Relaxed structures from a DFT study of interstitial Si in As2Te3 (C2/m)

They can include metastable forms and reference structures, such as a clean host or a free molecule. Learned potentials proposed many of the starting structures, and made any amorphous part.

A periodic cell (20 As and 30 Te atoms), relaxed in HSE06:
50
Lattice="-0.8559 0 9.9521 7.3066 -10.0542 0.0239 7.3066 10.0542 0.0239" pbc="T T T"
Te 5.318 -6.05 0.404
Te 5.37 -2.028 0.37
Te 5.398 2.036 0.403
Te 5.408 6.034 0.436
Te 12.686 -0.019 0.483
As 10.205 -3.979 1.419
As 2.861 2.138 1.415
As 2.939 -1.924 1.513
As 10.166 -0.035 1.482
As 9.964 3.973 1.58
Te 7.429 -4.036 2.592
Te 7.422 -0.057 2.625
Te 7.513 -8.031 2.711
Te 7.539 4.024 2.882
Te 7.607 8.097 3.029
Te 3.779 -4.049 3.422
Te 3.716 0.068 3.368
Te 3.58 4.04 3.396
Te 10.823 -2.073 3.463
Te 10.837 1.929 3.469
As 8.319 -2.05 4.146
As 8.397 -5.988 4.155
As 8.346 1.921 4.209
As 1.277 0.122 4.297
As 8.812 6.323 4.638
As 5.082 -2.076 5.673
As 5.209 -6.063 5.805
As 12.713 0.001 5.923
As 5.331 2.016 5.864
As 5.497 6.012 5.915
Te 2.592 -2.018 6.523
Te 10.303 -4.02 6.618
Te 10.229 -0.053 6.639
Te 2.861 2.05 6.643
Te 10.062 3.935 6.697
Te 6.162 -4.003 7.176
Te 6.206 -0.118 7.19
Te 6.297 -8.005 7.341
Te 6.38 3.978 7.416
Te 6.409 8.048 7.407
As 10.928 -1.972 8.618
As 3.612 4.112 8.574
As 3.472 -4.176 8.696
As 3.614 0.137 8.713
As 10.896 1.99 8.716
Te 8.413 -5.985 9.594
Te 8.423 -2.036 9.595
Te 1.106 0.007 9.703
Te 8.371 1.948 9.708
Te 8.304 5.981 9.801

A periodic cell (20 As, 1 Si and 30 Te atoms, charge +4), relaxed in HSE06:
51
Lattice="-0.8559 0 9.9521 7.3066 -10.0542 0.0239 7.3066 10.0542 0.0239" pbc="T T T"
Te 5.303 -6.006 0.187
Te 5.356 -1.93 0.262
Si 10.108 3.931 0.319
Te 12.687 -0.047 0.385
Te 5.411 2.106 0.361
Te 5.403 5.964 0.388
As 10.166 -4.097 1.366
As 2.916 -1.705 1.407
As 10.205 -0.24 1.393
As 2.843 2.19 1.354
Te 7.458 -7.978 2.642
Te 7.4 -4.067 2.566
As 9.823 3.928 2.645
Te 7.349 -0.171 2.663
Te 7.58 8.167 3.057
Te 3.697 0.097 3.305
Te 7.361 3.801 3.268
Te 10.853 -2.044 3.358
Te 3.52 4.078 3.365
Te 3.738 -3.971 3.451
Te 10.698 1.773 3.835
As 8.325 -5.987 4.146
As 8.331 -2.138 4.111
As 1.232 0.251 4.219
As 8.127 1.557 4.479
As 8.794 6.559 4.745
As 5.215 -6.082 5.721
As 5.145 -2.006 5.658
As 12.849 -0.073 5.799
As 5.39 2.018 5.852
As 5.541 6.011 5.857
Te 2.637 -1.89 6.513
Te 10.318 -0.136 6.505
Te 2.884 2.078 6.517
Te 10.337 -4.001 6.561
Te 10.083 3.992 6.613
Te 6.114 -4 7.166
Te 6.201 -0.125 7.221
Te 6.288 -8.049 7.257
Te 6.403 3.991 7.382
Te 6.444 8.038 7.359
As 3.548 -4.009 8.43
As 10.914 1.757 8.403
As 3.658 4.069 8.493
As 10.997 -2.165 8.617
As 3.635 0.222 8.669
Te 8.323 1.802 9.351
Te 8.432 -5.998 9.529
Te 8.447 -2.062 9.547
Te 8.242 6.071 9.532
Te 1.077 0.109 9.627

A periodic cell (20 As, 1 Si and 30 Te atoms), relaxed in r2SCAN+rVV10:
51
Lattice="-0.8559 0 9.9521 7.3066 -10.0542 0.0239 7.3066 10.0542 0.0239" pbc="T T T"
Te 5.444 -2.035 0.342
Te 5.515 2.046 0.284
Te 5.315 -6.069 0.373
Te 12.696 0.085 0.443
Te 5.532 6.153 0.377
As 2.912 -1.978 1.238
As 10.313 -3.961 1.386
As 3.051 2.073 1.374
As 10.084 3.923 1.356
As 10.237 0.028 1.517
Te 7.366 -0.064 2.815
Te 7.316 4.121 2.826
Te 7.702 -4.026 2.967
Te 7.646 8.065 3.038
Te 7.75 -8.115 3.053
Te 3.832 -3.955 3.453
Te 11.111 -1.919 3.508
Te 4.033 -0.06 3.494
Te 3.975 4.053 3.477
Te 10.715 2.071 3.617
As 5.328 -6.207 3.763
As 8.595 -1.943 4.345
As 8.579 5.939 4.359
As 8.834 -6.074 4.475
As 1.558 -0.047 4.477
As 7.439 2.03 4.476
As 5.005 2.005 5.269
As 12.282 -0.012 5.644
As 5.166 -1.982 5.659
As 5.136 6.08 5.685
Si 5.031 -6.056 6.114
Te 10.004 -3.974 6.706
Te 2.729 -1.998 6.666
Te 9.892 -0.002 6.738
Te 9.889 4.031 6.748
Te 2.359 2.069 6.909
Te 6.14 4.018 7.034
Te 6.148 0.066 7.078
Te 6.233 -4.086 7.186
Te 6.151 8.153 7.16
Te 6.046 -8.09 7.253
As 3.654 0.103 8.437
As 3.657 3.969 8.399
As 3.628 -4.033 8.592
As 10.994 -1.958 8.649
As 10.813 1.956 8.573
Te 8.385 6.094 9.647
Te 1.126 0.064 9.701
Te 8.273 1.989 9.732
Te 8.484 -6.001 9.778
Te 8.421 -2.004 9.768

A periodic cell (20 As, 1 Si and 30 Te atoms, charge +3, net moment 1 μB), relaxed in HSE06:
51
Lattice="-0.8559 0 9.9521 7.3066 -10.0542 0.0239 7.3066 10.0542 0.0239" pbc="T T T"
Te 5.494 -6.014 0.332
Te 5.41 -1.902 0.35
Te 12.697 -0.066 0.39
Te 5.406 2.111 0.37
Te 5.406 6.005 0.372
As 8.813 4.027 0.919
As 10.194 -4.082 1.417
As 2.948 -1.755 1.436
As 10.218 -0.206 1.427
As 2.886 2.141 1.401
Si 10.927 4.035 1.991
Te 7.457 -8.011 2.615
Te 7.434 -4.015 2.577
Te 7.496 0.042 2.812
Te 7.571 8.04 2.94
Te 3.874 -3.959 3.43
Te 10.867 -2.003 3.413
Te 3.616 0.064 3.382
Te 3.527 4.051 3.402
Te 7.452 4.056 3.416
Te 11.106 1.979 3.464
As 8.322 -5.998 4.131
As 8.357 -2.066 4.165
As 1.126 0.128 4.196
As 8.649 1.863 4.418
As 8.785 6.244 4.533
As 5.362 -6.018 5.832
As 5.387 -2.001 5.804
As 12.739 0.024 5.841
As 5.396 2.04 5.849
As 5.416 6.049 5.848
Te 10.228 -3.992 6.582
Te 2.881 -1.985 6.556
Te 10.239 0.009 6.592
Te 2.902 2.041 6.567
Te 10.205 4.036 6.665
Te 6.319 -8.04 7.338
Te 6.302 -3.987 7.319
Te 6.354 0.001 7.306
Te 6.369 4.043 7.341
Te 6.374 8.071 7.325
As 3.572 -3.937 8.523
As 10.891 1.914 8.548
As 3.618 4.058 8.498
As 10.976 -2.103 8.637
As 3.68 0.166 8.645
Te 8.278 1.829 9.392
Te 8.276 6.231 9.435
Te 8.428 -6.005 9.604
Te 8.44 -2.041 9.624
Te 1.142 0.067 9.636

A periodic cell (20 As, 1 Si and 30 Te atoms, charge +4), relaxed in DD-RSH-CAM:
51
Lattice="-0.8559 0 9.9521 7.3066 -10.0542 0.0239 7.3066 10.0542 0.0239" pbc="T T T"
Te 5.314 -6.024 0.186
Te 5.373 -1.945 0.275
Si 10.105 3.934 0.311
Te 12.698 -0.048 0.412
Te 5.429 2.121 0.372
Te 5.411 5.963 0.407
As 10.15 -4.085 1.383
As 2.908 -1.734 1.421
As 10.183 -0.213 1.398
As 2.832 2.185 1.364
Te 7.448 -7.983 2.647
Te 7.374 -4.075 2.554
Te 7.313 -0.154 2.602
As 9.831 3.915 2.641
Te 7.58 8.139 3.041
Te 7.331 3.836 3.242
Te 3.711 0.095 3.319
Te 3.771 -3.972 3.444
Te 10.823 -2.046 3.373
Te 3.528 4.082 3.381
Te 10.683 1.743 3.868
As 8.279 -2.114 4.096
As 8.319 -5.987 4.162
As 1.23 0.234 4.234
As 8.076 1.569 4.456
As 8.799 6.533 4.745
As 5.146 -1.992 5.641
As 5.238 -6.075 5.708
As 12.881 -0.07 5.803
As 5.389 2.017 5.839
As 5.561 6.014 5.846
Te 10.343 -3.999 6.549
Te 2.629 -1.879 6.531
Te 10.338 -0.158 6.502
Te 2.868 2.075 6.518
Te 10.091 3.98 6.6
Te 6.132 -3.986 7.168
Te 6.21 -0.117 7.226
Te 6.315 -8.039 7.278
Te 6.414 3.991 7.389
Te 6.457 8.038 7.385
As 3.553 -4.005 8.397
As 10.951 1.773 8.41
As 3.66 4.073 8.49
As 11.004 -2.16 8.622
As 3.658 0.212 8.681
Te 8.323 1.796 9.335
Te 8.418 -6.001 9.524
Te 8.425 -2.057 9.543
Te 8.233 6.083 9.513
Te 1.073 0.099 9.631
